Relaxed structures: BrF5

Hydrostatic pressure was applied to BrF5. The atoms and the lattice relaxed at each pressure.

BrF5 (Cmc21), relaxed in r2SCAN+D3(BJ) (our DFT code):
{"group": "Cmc2_1", "cell": {"a": 6.359, "b": 7.143, "c": 7.831}, "sites": [["Br", "4a", 0, 0.1705, 0.9988], ["F", "4a", 0, 0.0211, 0.8093], ["F", "4a", 0, 0.3491, 0.8522], ["F", "4a", 0, 0.3501, 0.1553], ["F", "8b", 0.2195, 0.3108, 0.4876]]}

BrF5 (Cmc21), relaxed in rVV10 (our DFT code) (doubtful: it relaxed to a cell whose proportions differ from the given one's by over 8%):
{"group": "Cmc2_1", "cell": {"a": 6.519, "b": 7.387, "c": 7.447}, "sites": [["Br", "4a", 0, 0.1698, 0.0028], ["F", "4a", 0, 0.0028, 0.3118], ["F", "4a", 0, 0.3327, 0.8296], ["F", "4a", 0, 0.3577, 0.1596], ["F", "8b", 0.2187, 0.3186, 0.4935]]}

BrF5 (Cmc21), relaxed in r2SCAN+D3(BJ)-ATM (our DFT code):
{"group": "Cmc2_1", "cell": {"a": 6.373, "b": 7.159, "c": 7.837}, "sites": [["Br", "4a", 0, 0.1705, 0.9988], ["F", "4a", 0, 0.0215, 0.8094], ["F", "4a", 0, 0.3488, 0.8524], ["F", "4a", 0, 0.3496, 0.1552], ["F", "8b", 0.2201, 0.3109, 0.4875]]}

BrF5 (Cmc21), relaxed in HSE06+D3(BJ) (our DFT code):
{"group": "Cmc2_1", "cell": {"a": 6.573, "b": 7.433, "c": 7.863}, "sites": [["Br", "4a", 0, 0.1735, 0.9998], ["F", "4a", 0, 0.0266, 0.8179], ["F", "4a", 0, 0.3392, 0.8512], ["F", "4a", 0, 0.3497, 0.1486], ["F", "8b", 0.2319, 0.3093, 0.4866]]}

BrF5 (Cmc21), relaxed in PBEsol+D3(BJ) (SIESTA):
{"group": "Cmc2_1", "cell": {"a": 6.117, "b": 7.007, "c": 7.297}, "sites": [["Br", "4a", 0, 0.1649, 0.0038], ["F", "4a", 0, 0.0102, 0.3024], ["F", "4a", 0, 0.3412, 0.8288], ["F", "4a", 0, 0.3607, 0.1652], ["F", "8b", 0.2019, 0.3203, 0.4952]]}

BrF5 (Cmc21), at 1.5 GPa, relaxed in r2SCAN+D3(BJ) (our DFT code):
{"group": "Cmc2_1", "cell": {"a": 6.143, "b": 6.928, "c": 7.659}, "sites": [["Br", "4a", 0, 0.1703, 0.9995], ["F", "4a", 0, 0.0179, 0.8038], ["F", "4a", 0, 0.354, 0.8497], ["F", "4a", 0, 0.3544, 0.1593], ["F", "8b", 0.2103, 0.3088, 0.4892]]}

BrF5 (Cmc21), at 1.5 GPa, relaxed in rVV10 (our DFT code):
{"group": "Cmc2_1", "cell": {"a": 6.265, "b": 7.151, "c": 7.401}, "sites": [["Br", "4a", 0, 0.17, 0.0025], ["F", "4a", 0, 0.002, 0.304], ["F", "4a", 0, 0.3417, 0.8319], ["F", "4a", 0, 0.36, 0.1633], ["F", "8b", 0.2079, 0.3161, 0.4945]]}

BrF5 (Cmc21), at 1.5 GPa, relaxed in HSE06+D3(BJ) (our DFT code):
{"group": "Cmc2_1", "cell": {"a": 6.221, "b": 7.09, "c": 7.679}, "sites": [["Br", "4a", 0, 0.1729, 0.9999], ["F", "4a", 0, 0.024, 0.8094], ["F", "4a", 0, 0.3489, 0.8506], ["F", "4a", 0, 0.3538, 0.155], ["F", "8b", 0.2172, 0.3073, 0.4879]]}

BrF5 (Cmc21), at 3 GPa, relaxed in r2SCAN+D3(BJ) (our DFT code):
{"group": "Cmc2_1", "cell": {"a": 6.036, "b": 6.79, "c": 7.563}, "sites": [["Br", "4a", 0, 0.1694, 0.9999], ["F", "4a", 0, 0.0152, 0.8003], ["F", "4a", 0, 0.3564, 0.8482], ["F", "4a", 0, 0.3565, 0.1614], ["F", "8b", 0.2056, 0.3079, 0.4904]]}

BrF5 (Cmc21), at 3 GPa, relaxed in rVV10 (our DFT code):
{"group": "Cmc2_1", "cell": {"a": 6.148, "b": 7.009, "c": 7.347}, "sites": [["Br", "4a", 0, 0.1696, 0.0027], ["F", "4a", 0, 0.0028, 0.2994], ["F", "4a", 0, 0.3458, 0.8323], ["F", "4a", 0, 0.3616, 0.1655], ["F", "8b", 0.2031, 0.3147, 0.4955]]}

BrF5 (Cmc21), at 3 GPa, relaxed in HSE06+D3(BJ) (our DFT code):
{"group": "Cmc2_1", "cell": {"a": 6.081, "b": 6.921, "c": 7.566}, "sites": [["Br", "4a", 0, 0.1719, 0.0003], ["F", "4a", 0, 0.0212, 0.8053], ["F", "4a", 0, 0.3524, 0.8493], ["F", "4a", 0, 0.3561, 0.1579], ["F", "8b", 0.2112, 0.3064, 0.4889]]}

BrF5 (Cmc21), at 4.5 GPa, relaxed in r2SCAN+D3(BJ) (our DFT code):
{"group": "Cmc2_1", "cell": {"a": 5.962, "b": 6.684, "c": 7.499}, "sites": [["Br", "4a", 0, 0.1684, 0.0002], ["F", "4a", 0, 0.0129, 0.7979], ["F", "4a", 0, 0.3579, 0.8471], ["F", "4a", 0, 0.3579, 0.1627], ["F", "8b", 0.2026, 0.3073, 0.4914]]}

BrF5 (Cmc21), at 4.5 GPa, relaxed in rVV10 (our DFT code):
{"group": "Cmc2_1", "cell": {"a": 6.067, "b": 6.903, "c": 7.304}, "sites": [["Br", "4a", 0, 0.1692, 0.0029], ["F", "4a", 0, 0.0034, 0.2956], ["F", "4a", 0, 0.3486, 0.8325], ["F", "4a", 0, 0.3626, 0.167], ["F", "8b", 0.1998, 0.3134, 0.4964]]}

BrF5 (Cmc21), at 4.5 GPa, relaxed in r2SCAN+D3(BJ)-ATM (our DFT code):
{"group": "Cmc2_1", "cell": {"a": 5.967, "b": 6.691, "c": 7.502}, "sites": [["Br", "4a", 0, 0.1684, 0.0001], ["F", "4a", 0, 0.013, 0.7979], ["F", "4a", 0, 0.3578, 0.1627], ["F", "4a", 0, 0.3578, 0.8472], ["F", "8b", 0.2028, 0.3074, 0.4914]]}

BrF5 (Cmc21), at 4.5 GPa, relaxed in HSE06+D3(BJ) (our DFT code):
{"group": "Cmc2_1", "cell": {"a": 5.992, "b": 6.789, "c": 7.497}, "sites": [["Br", "4a", 0, 0.1707, 0.0004], ["F", "4a", 0, 0.019, 0.8019], ["F", "4a", 0, 0.3549, 0.8488], ["F", "4a", 0, 0.3571, 0.1599], ["F", "8b", 0.2074, 0.306, 0.4898]]}

BrF5 (Cmc21), at 4.5 GPa, relaxed in PBEsol+D3(BJ) (SIESTA):
{"group": "Cmc2_1", "cell": {"a": 5.929, "b": 6.762, "c": 7.152}, "sites": [["Br", "4a", 0, 0.1662, 0.0039], ["F", "4a", 0, 0.0046, 0.2853], ["F", "4a", 0, 0.3529, 0.8309], ["F", "4a", 0, 0.3621, 0.1724], ["F", "8b", 0.1942, 0.3139, 0.499]]}
